Relaxed structures: BaCa2Mg

Superlattices of BaCa2Mg and BaSr2Mg were built with (100) interfaces. Each has n planes of Ca and then n of Sr, and n was varied. Indices refer to the conventional cell of the ordered crystal (P4mm). Each stands free: its atoms and lattice relaxed, so the two kinds of layer share one in-plane lattice. The two pure crystals are given unstrained, in the same structure.

BaCa2Mg (P4mm), relaxed in PBEsol (our DFT code):
{"group": "P4mm", "cell": {"a": 4.17, "c": 9.155}, "sites": [["Ba", "1a", 0, 0, 0.0026], ["Ca", "1a", 0, 0, 0.4297], ["Ca", "1b", 0.5, 0.5, 0.686], ["Mg", "1b", 0.5, 0.5, 0.2482]]}

BaCa2Mg (P4mm), relaxed in PBEsol+D3 (GPAW):
{"group": "P4mm", "cell": {"a": 4.144, "c": 9.11}, "sites": [["Ba", "1a", 0, 0, 0.0021], ["Ca", "1a", 0, 0, 0.4296], ["Ca", "1b", 0.5, 0.5, 0.6883], ["Mg", "1b", 0.5, 0.5, 0.2464]]}

BaCa2Mg (P4mm), relaxed in OFR2 (VASP):
{"group": "P4mm", "cell": {"a": 4.106, "c": 9.65}, "sites": [["Ba", "1a", 0, 0, 0.0061], ["Ca", "1a", 0, 0, 0.4263], ["Ca", "1b", 0.5, 0.5, 0.6859], ["Mg", "1b", 0.5, 0.5, 0.2481]]}

BaCa2Mg (P4mm), relaxed in HSE06 (our DFT code):
{"group": "P4mm", "cell": {"a": 4.195, "c": 9.824}, "sites": [["Ba", "1a", 0, 0, 0.0073], ["Ca", "1a", 0, 0, 0.4258], ["Ca", "1b", 0.5, 0.5, 0.6862], ["Mg", "1b", 0.5, 0.5, 0.2471]]}

BaCa2Mg (P4mm), relaxed in WC (SIESTA):
{"group": "P4mm", "cell": {"a": 4.211, "c": 8.632}, "sites": [["Ba", "1a", 0, 0, 0.9951], ["Ca", "1a", 0, 0, 0.4372], ["Ca", "1b", 0.5, 0.5, 0.6932], ["Mg", "1b", 0.5, 0.5, 0.2409]]}

BaSrCaMg (P4mm), 1 + 1 superlattice, relaxed in PBEsol+D3 (GPAW):
{"group": "P4mm", "cell": {"a": 4.153, "c": 9.689}, "sites": [["Ba", "1a", 0, 0, 0.0022], ["Ca", "1b", 0.5, 0.5, 0.7064], ["Mg", "1b", 0.5, 0.5, 0.2274], ["Sr", "1a", 0, 0, 0.4304]]}

BaSrCaMg (P4mm), 1 + 1 superlattice, relaxed in r2SCAN (our DFT code):
{"group": "P4mm", "cell": {"a": 4.241, "c": 10.166}, "sites": [["Ba", "1a", 0, 0, 0.0058], ["Ca", "1b", 0.5, 0.5, 0.7032], ["Mg", "1b", 0.5, 0.5, 0.2299], ["Sr", "1a", 0, 0, 0.4276]]}

BaSrCaMg (P4mm), 1 + 1 superlattice, relaxed in OFR2 (VASP):
{"group": "P4mm", "cell": {"a": 4.18, "c": 10.001}, "sites": [["Ba", "1a", 0, 0, 0.0049], ["Ca", "1b", 0.5, 0.5, 0.7047], ["Mg", "1b", 0.5, 0.5, 0.2284], ["Sr", "1a", 0, 0, 0.4284]]}

BaSrCaMg (P4mm), 1 + 1 superlattice, relaxed in HSE06 (our DFT code):
{"group": "P4mm", "cell": {"a": 4.282, "c": 10.087}, "sites": [["Ba", "1a", 0, 0, 0.0054], ["Ca", "1b", 0.5, 0.5, 0.7042], ["Mg", "1b", 0.5, 0.5, 0.2285], ["Sr", "1a", 0, 0, 0.4283]]}

BaSrCaMg (Pm), 2 + 2 superlattice, relaxed in r2SCAN (our DFT code):
{"group": "Pm", "cell": {"a": 8.404, "b": 4.199, "c": 10.372, "beta": 90.07}, "sites": [["Ba", "1a", 0.0036, 0, 0.0174], ["Ba", "1a", 0.4965, 0, 0.0079], ["Ca", "1a", 0.4941, 0, 0.4242], ["Ca", "1b", 0.2524, 0.5, 0.6946], ["Mg", "1b", 0.2691, 0.5, 0.238], ["Mg", "1b", 0.731, 0.5, 0.2398], ["Sr", "1a", 0.0055, 0, 0.4166], ["Sr", "1b", 0.7476, 0.5, 0.6944]]}

BaSrCaMg (Pm), 2 + 2 superlattice, relaxed in OFR2 (VASP):
{"group": "Pm", "cell": {"a": 8.281, "b": 4.14, "c": 10.192, "beta": 90.08}, "sites": [["Ba", "1a", 0.0038, 0, 0.0167], ["Ba", "1a", 0.4961, 0, 0.0067], ["Ca", "1a", 0.4949, 0, 0.4254], ["Ca", "1b", 0.2519, 0.5, 0.6959], ["Mg", "1b", 0.2693, 0.5, 0.2371], ["Mg", "1b", 0.7309, 0.5, 0.2373], ["Sr", "1a", 0.0049, 0, 0.4172], ["Sr", "1b", 0.7481, 0.5, 0.6965]]}

BaSrCaMg (Pmm2), 3 + 3 superlattice, relaxed in r2SCAN (our DFT code):
{"group": "Pmm2", "cell": {"a": 4.314, "b": 12.788, "c": 9.969}, "sites": [["Ba", "1b", 0, 0.5, 0.0025], ["Ba", "2g", 0, 0.1755, 0.0146], ["Ca", "1b", 0, 0.5, 0.4291], ["Ca", "2h", 0.5, 0.3403, 0.6914], ["Mg", "1c", 0.5, 0, 0.2301], ["Mg", "2h", 0.5, 0.3502, 0.2418], ["Sr", "1c", 0.5, 0, 0.7035], ["Sr", "2g", 0, 0.1735, 0.4193]]}

BaSrCaMg (Pmm2), 3 + 3 superlattice, relaxed in OFR2 (VASP):
{"group": "Pmm2", "cell": {"a": 4.249, "b": 12.602, "c": 9.82}, "sites": [["Ba", "1b", 0, 0.5, 0.0018], ["Ba", "2g", 0, 0.1751, 0.0136], ["Ca", "1b", 0, 0.5, 0.4293], ["Ca", "2h", 0.5, 0.3398, 0.6932], ["Mg", "1c", 0.5, 0, 0.2296], ["Mg", "2h", 0.5, 0.3491, 0.2399], ["Sr", "1c", 0.5, 0, 0.7047], ["Sr", "2g", 0, 0.1733, 0.4202]]}

BaSr2Mg (P4mm), relaxed in PBEsol (our DFT code):
{"group": "P4mm", "cell": {"a": 4.221, "c": 10.295}, "sites": [["Ba", "1a", 0, 0, 0.016], ["Mg", "1b", 0.5, 0.5, 0.2275], ["Sr", "1a", 0, 0, 0.4171], ["Sr", "1b", 0.5, 0.5, 0.7058]]}

BaSr2Mg (P4mm), relaxed in OFR2 (VASP):
{"group": "P4mm", "cell": {"a": 4.262, "c": 10.415}, "sites": [["Ba", "1a", 0, 0, 0.0189], ["Mg", "1b", 0.5, 0.5, 0.229], ["Sr", "1a", 0, 0, 0.4145], ["Sr", "1b", 0.5, 0.5, 0.7039]]}

BaSr2Mg (P4mm), relaxed in HSE06 (our DFT code):
{"group": "P4mm", "cell": {"a": 4.35, "c": 10.523}, "sites": [["Ba", "1a", 0, 0, 0.0195], ["Mg", "1b", 0.5, 0.5, 0.2295], ["Sr", "1a", 0, 0, 0.4143], ["Sr", "1b", 0.5, 0.5, 0.7031]]}
